Relaxed structures: Cd2SeTe

In Cd2SeTe, one Se atom in 8 was replaced by As or I. All runs used one cell of 32 atoms, in which the atoms and the lattice relaxed.

As substituting for Se in Cd2SeTe (P-4m2), 1 in 8, spin-polarized, relaxed in PBE (VASP):
{"group": "I-42m", "cell": {"a": 12.814, "c": 12.797}, "sites": [["As", "2a", 0, 0, 0], ["Cd", "8i", 0.1219, 0.1219, 0.1112], ["Cd", "8i", 0.1245, 0.1245, 0.6177], ["Cd", "16j", 0.1248, 0.374, 0.8836], ["Se", "2b", 0, 0, 0.5], ["Se", "4c", 0, 0.5, 0], ["Se", "8i", 0.2492, 0.2492, 0.5009], ["Te", "16j", 0.0014, 0.2498, 0.2498]]}

I substituting for Se in Cd2SeTe (P-4m2), 1 in 8, relaxed in PBE (VASP):
{"group": "I-42m", "cell": {"a": 12.981, "c": 12.863}, "sites": [["Cd", "8i", 0.1225, 0.1225, 0.6168], ["Cd", "8i", 0.143, 0.143, 0.1315], ["Cd", "16j", 0.1229, 0.3755, 0.3857], ["I", "2a", 0, 0, 0], ["Se", "2b", 0, 0, 0.5], ["Se", "4c", 0, 0.5, 0], ["Se", "8i", 0.2457, 0.2457, 0.4982], ["Te", "16j", 0.0021, 0.2526, 0.7491]]}
